Relaxed structures: ZrRu5Si4

Shear strain was applied to ZrRu5Si4 between [001] and [100]. The strain is the decrease of the right angle between them, in hundredths of a radian. Indices refer to the conventional cell of the ordered crystal (P4/mmm). Only the atoms relaxed in the strained cells.

ZrRu5Si4 (P4/mmm), +1.12% shear strain between [001] and [100], relaxed in r2SCAN:
{"group": "P2/m", "cell": {"a": 2.943, "b": 2.943, "c": 15.381, "beta": 90.64}, "sites": [["Ru", "1h", 0.5, 0.5, 0.5], ["Ru", "2n", 0.4799, 0.5, 0.3137], ["Ru", "2n", 0.495, 0.5, 0.8724], ["Si", "2m", 0.0053, 0, 0.2121], ["Si", "2m", 0.0059, 0, 0.5954], ["Zr", "1a", 0, 0, 0]]}

ZrRu5Si4 (P4/mmm), +1.12% shear strain between [001] and [100], relaxed in PBEsol:
{"group": "P2/m", "cell": {"a": 2.941, "b": 2.94, "c": 15.281, "beta": 90.64}, "sites": [["Ru", "1h", 0.5, 0.5, 0.5], ["Ru", "2n", 0.4903, 0.5, 0.3124], ["Ru", "2n", 0.496, 0.5, 0.8743], ["Si", "2m", 0.0024, 0, 0.5957], ["Si", "2m", 0.0047, 0, 0.2114], ["Zr", "1a", 0, 0, 0]]}

ZrRu5Si4 (P4/mmm), +1.12% shear strain between [001] and [100], relaxed in HSE06:
{"group": "P2/m", "cell": {"a": 2.936, "b": 2.936, "c": 15.245, "beta": 90.64}, "sites": [["Ru", "1h", 0.5, 0.5, 0.5], ["Ru", "2n", 0.4699, 0.5, 0.3131], ["Ru", "2n", 0.4919, 0.5, 0.8737], ["Si", "2m", 0.008, 0, 0.2111], ["Si", "2m", 0.0089, 0, 0.5956], ["Zr", "1a", 0, 0, 0]]}

ZrRu5Si4 (P4/mmm), +2.25% shear strain between [001] and [100], relaxed in r2SCAN:
{"group": "P2/m", "cell": {"a": 2.943, "b": 2.943, "c": 15.382, "beta": 91.29}, "sites": [["Ru", "1h", 0.5, 0.5, 0.5], ["Ru", "2n", 0.4715, 0.5, 0.3139], ["Ru", "2n", 0.4923, 0.5, 0.8723], ["Si", "2m", 0.0079, 0, 0.5955], ["Si", "2m", 0.0099, 0, 0.2117], ["Zr", "1a", 0, 0, 0]]}

ZrRu5Si4 (P4/mmm), +2.25% shear strain between [001] and [100], relaxed in PBEsol:
{"group": "P2/m", "cell": {"a": 2.941, "b": 2.94, "c": 15.282, "beta": 91.29}, "sites": [["Ru", "1h", 0.5, 0.5, 0.5], ["Ru", "2n", 0.4855, 0.5, 0.3125], ["Ru", "2n", 0.4937, 0.5, 0.8743], ["Si", "2m", 0.0032, 0, 0.5957], ["Si", "2m", 0.0087, 0, 0.2112], ["Zr", "1a", 0, 0, 0]]}

ZrRu5Si4 (P4/mmm), +2.25% shear strain between [001] and [100], relaxed in HSE06:
{"group": "P2/m", "cell": {"a": 2.936, "b": 2.936, "c": 15.245, "beta": 91.29}, "sites": [["Ru", "1h", 0.5, 0.5, 0.5], ["Ru", "2n", 0.468, 0.5, 0.3133], ["Ru", "2n", 0.4875, 0.5, 0.8736], ["Si", "2m", 0.0081, 0, 0.5956], ["Si", "2m", 0.0152, 0, 0.2108], ["Zr", "1a", 0, 0, 0]]}

ZrRu5Si4 (P4/mmm), +3.38% shear strain between [001] and [100], relaxed in r2SCAN:
{"group": "P2/m", "cell": {"a": 2.944, "b": 2.943, "c": 15.383, "beta": 91.94}, "sites": [["Ru", "1h", 0.5, 0.5, 0.5], ["Ru", "2n", 0.466, 0.5, 0.3141], ["Ru", "2n", 0.4896, 0.5, 0.8723], ["Si", "2m", 0.0089, 0, 0.5955], ["Si", "2m", 0.0152, 0, 0.2113], ["Zr", "1a", 0, 0, 0]]}

ZrRu5Si4 (P4/mmm), +3.38% shear strain between [001] and [100], relaxed in PBEsol:
{"group": "P2/m", "cell": {"a": 2.941, "b": 2.94, "c": 15.283, "beta": 91.94}, "sites": [["Ru", "1h", 0.5, 0.5, 0.5], ["Ru", "2n", 0.4823, 0.5, 0.3126], ["Ru", "2n", 0.4916, 0.5, 0.8743], ["Si", "2m", 0.0032, 0, 0.5958], ["Si", "2m", 0.0128, 0, 0.2109], ["Zr", "1a", 0, 0, 0]]}

ZrRu5Si4 (P4/mmm), +3.38% shear strain between [001] and [100], relaxed in HSE06:
{"group": "P2/m", "cell": {"a": 2.936, "b": 2.936, "c": 15.247, "beta": 91.94}, "sites": [["Ru", "1h", 0.5, 0.5, 0.5], ["Ru", "2n", 0.4657, 0.5, 0.3135], ["Ru", "2n", 0.4826, 0.5, 0.8736], ["Si", "2m", 0.0075, 0, 0.5957], ["Si", "2m", 0.0233, 0, 0.2103], ["Zr", "1a", 0, 0, 0]]}
